Relaxed structures: TiTaTe4

A uniaxial stress strained TiTaTe4 along [11-20]. Positive strain is tensile. The atoms and the rest of the lattice relaxed, so that the only stress is the imposed one.

TiTaTe4 (P-3m1), relaxed in PBE+D3(BJ) (GPAW):
{"group": "P-3m1", "cell": {"a": 3.664, "c": 12.956}, "sites": [["Ta", "1a", 0, 0, 0], ["Te", "2d", "1/3", "2/3", 0.3657], ["Te", "2d", "1/3", "2/3", 0.8598], ["Ti", "1b", 0, 0, 0.5]]}

TiTaTe4 (P-3m1), -1.5% uniaxial strain along [11-20], relaxed in PBE+D3(BJ) (GPAW):
{"group": "C2/m", "cell": {"a": 6.365, "b": 3.609, "c": 13.015, "beta": 90.45}, "sites": [["Ta", "2a", 0, 0, 0], ["Te", "4i", 0.1663, 0.5, 0.3655], ["Te", "4i", 0.1665, 0.5, 0.8597], ["Ti", "2c", 0, 0, 0.5]]}

TiTaTe4 (P-3m1), -3% uniaxial strain along [11-20], relaxed in PBE+D3(BJ) (GPAW):
{"group": "C2/m", "cell": {"a": 6.388, "b": 3.554, "c": 13.089, "beta": 90.91}, "sites": [["Ta", "2a", 0, 0, 0], ["Te", "4i", 0.1656, 0.5, 0.3654], ["Te", "4i", 0.1663, 0.5, 0.8597], ["Ti", "2c", 0, 0, 0.5]]}

TiTaTe4 (P-3m1), -4.5% uniaxial strain along [11-20], relaxed in PBE+D3(BJ) (GPAW):
{"group": "C2/m", "cell": {"a": 6.411, "b": 3.499, "c": 13.179, "beta": 91.38}, "sites": [["Ta", "2a", 0, 0, 0], ["Te", "4i", 0.1649, 0.5, 0.3654], ["Te", "4i", 0.166, 0.5, 0.8599], ["Ti", "2c", 0, 0, 0.5]]}

TiTaTe4 (P-3m1), -4.5% uniaxial strain along [11-20], other dimensions held, relaxed in PBE+D3(BJ) (GPAW):
{"group": "C2/m", "cell": {"a": 6.345, "b": 3.499, "c": 12.955, "beta": 90.0}, "sites": [["Ta", "2a", 0, 0, 0], ["Te", "4i", 0.1694, 0.5, 0.6364], ["Te", "4i", 0.1708, 0.5, 0.1425], ["Ti", "2c", 0, 0, 0.5]]}
